Crystal record: In4S3Te3 (R3m)

This crystal was modelled from Bi4S3Te3 (R3m) by replacing Bi by In.

Method
The geometry is from PBE+D3(BJ) (VASP, 450 eV cutoff) under symmetry constraints.

Computing times, on virtual CPUs of a shared server
Method | k-points | One run
PBE+D3(BJ) (VASP) | 10×10×10 | 4.4 min on 8 CPUs
r2SCAN+rVV10 (VASP) | 10×10×10 | 36 min on 12 CPUs
One run is the wall time to compute the 10-atom cell from scratch, at fixed geometry with those k-points, plus any analysis of its bands, orbitals and charges, which differs between methods.

A machine-learned potential finds that this structure, once disturbed, distorts and gains at least 21 meV per atom. The density of states is a broadened average over interpolated bands, and can be 20% or more from the value at the Fermi level itself. The formation energy's elemental references include the S8 molecule.

Properties
Formation energy (eV/atom): PBE+D3(BJ) gives −0.374
Volume per atom (Å³): PBE+D3(BJ) gives 25.95
Density of states at E_F (states/eV per atom): PBE+D3(BJ) gives 0.32

It has no band gap in PBE+D3(BJ).

Structure
The crystal is trigonal, R3m (No. 160, hexagonal axes), with a = 3.968 Å, c = 57.074 Å. Its sites are S 3a (0, 0, 0.0029), 3a (0, 0, 0.4985), 3a (0, 0, 0.3874); Te 3a (0, 0, 0.8914), 3a (0, 0, 0.1055), 3a (0, 0, 0.6102); In 3a (0, 0, 0.8020), 3a (0, 0, 0.3070), 3a (0, 0, 0.7003), 3a (0, 0, 0.1947).